Relaxed structures: Ni2HgSi

Films of Ni2HgSi with (110) faces were cut to different thicknesses. Each has the bulk's composition, and bare surfaces. Indices refer to the conventional cell of the ordered crystal (P4/mmm). The in-plane lattice was held at the bulk's, and all atoms relaxed.

The (110) surface of Ni2HgSi (P4/mmm), 4.0 Å film, relaxed in PBE (VASP):
8
Lattice="6.6725 0 0 0 4.0346 0 0 0 15.0173" pbc="T T F"
Hg 0 0 6.317
Si 3.336 0 6.452
Ni 2.065 2.017 6.619
Ni 4.607 2.017 6.619
Ni 2.065 0 8.399
Ni 4.607 0 8.399
Si 3.336 2.017 8.566
Hg 0 2.017 8.7

The (110) surface of Ni2HgSi (P4/mmm), 8.1 Å film, relaxed in PBE (VASP):
16
Lattice="6.6725 0 0 0 4.0346 0 0 0 19.0518" pbc="T T F"
Hg 0 0 6.151
Si 3.336 0 6.552
Ni 2.049 2.017 6.658
Ni 4.624 2.017 6.658
Hg 0 2.017 8.426
Si 3.336 2.017 8.533
Ni 2.033 0 8.601
Ni 4.64 0 8.601
Si 3.336 0 10.519
Ni 2.033 2.017 10.451
Ni 4.64 2.017 10.451
Hg 0 0 10.625
Ni 2.049 0 12.394
Ni 4.624 0 12.394
Si 3.336 2.017 12.5
Hg 0 2.017 12.901

The (110) surface of Ni2HgSi (P4/mmm), 12.1 Å film, relaxed in PBE (VASP):
24
Lattice="6.6725 0 0 0 4.0346 0 0 0 23.0864" pbc="T T F"
Hg 0 0 6.059
Si 3.336 0 6.553
Ni 2.072 2.017 6.653
Ni 4.601 2.017 6.653
Hg 0 2.017 8.327
Ni 2.057 0 8.627
Ni 4.616 0 8.627
Si 3.336 2.017 8.574
Hg 0 0 10.473
Si 3.336 0 10.566
Ni 2.035 2.017 10.567
Ni 4.637 2.017 10.567
Ni 2.035 0 12.519
Ni 4.637 0 12.519
Si 3.336 2.017 12.52
Hg 0 2.017 12.613
Si 3.336 0 14.512
Ni 2.057 2.017 14.459
Ni 4.616 2.017 14.459
Hg 0 0 14.76
Ni 2.072 0 16.434
Ni 4.601 0 16.434
Si 3.336 2.017 16.534
Hg 0 2.017 17.027

The (110) surface of Ni2HgSi (P4/mmm), 16.1 Å film, relaxed in PBE (VASP):
32
Lattice="6.6725 0 0 0 4.0346 0 0 0 27.1209" pbc="T T F"
Hg 0 0 6.081
Si 3.336 0 6.555
Ni 2.072 2.017 6.654
Ni 4.601 2.017 6.654
Hg 0 2.017 8.33
Ni 2.061 0 8.63
Ni 4.612 0 8.63
Si 3.336 2.017 8.573
Hg 0 0 10.455
Si 3.336 0 10.58
Ni 2.049 2.017 10.564
Ni 4.624 2.017 10.564
Ni 2.051 0 12.55
Ni 4.622 0 12.55
Hg 0 2.017 12.535
Si 3.336 2.017 12.567
Hg 0 0 14.586
Si 3.336 0 14.554
Ni 2.051 2.017 14.571
Ni 4.622 2.017 14.571
Si 3.336 2.017 16.541
Ni 2.049 0 16.557
Ni 4.624 0 16.557
Hg 0 2.017 16.666
Si 3.336 0 18.548
Ni 2.061 2.017 18.491
Ni 4.612 2.017 18.491
Hg 0 0 18.791
Ni 2.072 0 20.467
Ni 4.601 0 20.467
Si 3.336 2.017 20.566
Hg 0 2.017 21.04
